Relaxed structures: GaAl3Sb4

In GaAl3Sb4, every Ga atom was replaced by B, Y or In. Each began in the structure of GaAl3Sb4, and the atoms and the lattice relaxed within its symmetry.

GaAl3Sb4 (Pmm2), unstable to distortion according to a learned potential, relaxed in LDA (CP2K):
{"group": "Pmm2", "cell": {"a": 4.477, "b": 5.844, "c": 8.301}, "sites": [["Al", "1b", 0, 0.5, 0.3323], ["Al", "1c", 0.5, 0, 0.1679], ["Al", "1d", 0.5, 0.5, 0.8324], ["Ga", "1a", 0, 0, 0.6676], ["Sb", "1a", 0, 0, 0.3423], ["Sb", "1b", 0, 0.5, 0.6578], ["Sb", "1c", 0.5, 0, 0.843], ["Sb", "1d", 0.5, 0.5, 0.1567]]}

BAl3Sb4 (Pmm2), unstable to distortion according to a learned potential, relaxed in r2SCAN (VASP):
{"group": "Pmm2", "cell": {"a": 4.185, "b": 5.313, "c": 9.639}, "sites": [["Al", "1b", 0, 0.5, 0.3087], ["Al", "1c", 0.5, 0, 0.2295], ["Al", "1d", 0.5, 0.5, 0.8505], ["B", "1a", 0, 0, 0.6406], ["Sb", "1a", 0, 0, 0.4057], ["Sb", "1b", 0, 0.5, 0.6748], ["Sb", "1c", 0.5, 0, 0.7624], ["Sb", "1d", 0.5, 0.5, 0.1278]]}

BAl3Sb4 (Pmm2), unstable to distortion according to a learned potential, relaxed in LDA (CP2K):
{"group": "Pmm2", "cell": {"a": 3.949, "b": 5.332, "c": 9.422}, "sites": [["Al", "1b", 0, 0.5, 0.3265], ["Al", "1c", 0.5, 0, 0.2157], ["Al", "1d", 0.5, 0.5, 0.8498], ["B", "1a", 0, 0, 0.6421], ["Sb", "1a", 0, 0, 0.405], ["Sb", "1b", 0, 0.5, 0.655], ["Sb", "1c", 0.5, 0, 0.7748], ["Sb", "1d", 0.5, 0.5, 0.131]]}

YAl3Sb4 (Pmm2), unstable to distortion according to a learned potential, relaxed in PBEsol (VASP) (doubtful: it relaxed to a cell whose proportions differ from the given one's by over 8%):
{"group": "Pmm2", "cell": {"a": 4.489, "b": 5.794, "c": 9.032}, "sites": [["Al", "1b", 0, 0.5, 0.2921], ["Al", "1c", 0.5, 0, 0.1981], ["Al", "1d", 0.5, 0.5, 0.8056], ["Sb", "1a", 0, 0, 0.3563], ["Sb", "1b", 0, 0.5, 0.6186], ["Sb", "1c", 0.5, 0, 0.9066], ["Sb", "1d", 0.5, 0.5, 0.1225], ["Y", "1a", 0, 0, 0.7001]]}

YAl3Sb4 (Pmm2), unstable to distortion according to a learned potential, relaxed in LDA (CP2K):
{"group": "Pmm2", "cell": {"a": 4.454, "b": 5.801, "c": 8.873}, "sites": [["Al", "1b", 0, 0.5, 0.2968], ["Al", "1c", 0.5, 0, 0.1939], ["Al", "1d", 0.5, 0.5, 0.8093], ["Sb", "1a", 0, 0, 0.3506], ["Sb", "1b", 0, 0.5, 0.6245], ["Sb", "1c", 0.5, 0, 0.9015], ["Sb", "1d", 0.5, 0.5, 0.1279], ["Y", "1a", 0, 0, 0.6956]]}

InAl3Sb4 (Pmm2), unstable to distortion according to a learned potential, relaxed in r2SCAN (VASP):
{"group": "Pmm2", "cell": {"a": 4.553, "b": 6.064, "c": 8.592}, "sites": [["Al", "1b", 0, 0.5, 0.331], ["Al", "1c", 0.5, 0, 0.1683], ["Al", "1d", 0.5, 0.5, 0.8333], ["In", "1a", 0, 0, 0.6656], ["Sb", "1a", 0, 0, 0.3306], ["Sb", "1b", 0, 0.5, 0.655], ["Sb", "1c", 0.5, 0, 0.8592], ["Sb", "1d", 0.5, 0.5, 0.1569]]}

InAl3Sb4 (Pmm2), unstable to distortion according to a learned potential, relaxed in PBEsol (VASP):
{"group": "Pmm2", "cell": {"a": 4.423, "b": 5.873, "c": 8.901}, "sites": [["Al", "1b", 0, 0.5, 0.3313], ["Al", "1c", 0.5, 0, 0.1684], ["Al", "1d", 0.5, 0.5, 0.8327], ["In", "1a", 0, 0, 0.6652], ["Sb", "1a", 0, 0, 0.3369], ["Sb", "1b", 0, 0.5, 0.6477], ["Sb", "1c", 0.5, 0, 0.8663], ["Sb", "1d", 0.5, 0.5, 0.1515]]}

InAl3Sb4 (Pmm2), unstable to distortion according to a learned potential, relaxed in LDA (CP2K):
{"group": "Pmm2", "cell": {"a": 4.468, "b": 5.902, "c": 8.608}, "sites": [["Al", "1b", 0, 0.5, 0.3314], ["Al", "1c", 0.5, 0, 0.1685], ["Al", "1d", 0.5, 0.5, 0.8329], ["In", "1a", 0, 0, 0.6652], ["Sb", "1a", 0, 0, 0.3325], ["Sb", "1b", 0, 0.5, 0.6525], ["Sb", "1c", 0.5, 0, 0.8617], ["Sb", "1d", 0.5, 0.5, 0.1554]]}

InAl3Sb4 (Pmm2), held on the lattice of GaAl3Sb4, relaxed in r2SCAN (VASP):
{"group": "Pmm2", "cell": {"a": 4.506, "b": 6.001, "c": 8.37}, "sites": [["Al", "1b", 0, 0.5, 0.3318], ["Al", "1c", 0.5, 0, 0.1687], ["Al", "1d", 0.5, 0.5, 0.834], ["In", "1a", 0, 0, 0.6643], ["Sb", "1a", 0, 0, 0.3293], ["Sb", "1b", 0, 0.5, 0.6564], ["Sb", "1c", 0.5, 0, 0.8572], ["Sb", "1d", 0.5, 0.5, 0.1583]]}

InAl3Sb4 (Pmm2), held on the lattice of GaAl3Sb4, relaxed in LDA (CP2K):
{"group": "Pmm2", "cell": {"a": 4.479, "b": 5.845, "c": 8.298}, "sites": [["Al", "1b", 0, 0.5, 0.3313], ["Al", "1c", 0.5, 0, 0.1699], ["Al", "1d", 0.5, 0.5, 0.833], ["In", "1a", 0, 0, 0.6648], ["Sb", "1a", 0, 0, 0.329], ["Sb", "1b", 0, 0.5, 0.6559], ["Sb", "1c", 0.5, 0, 0.8579], ["Sb", "1d", 0.5, 0.5, 0.1582]]}
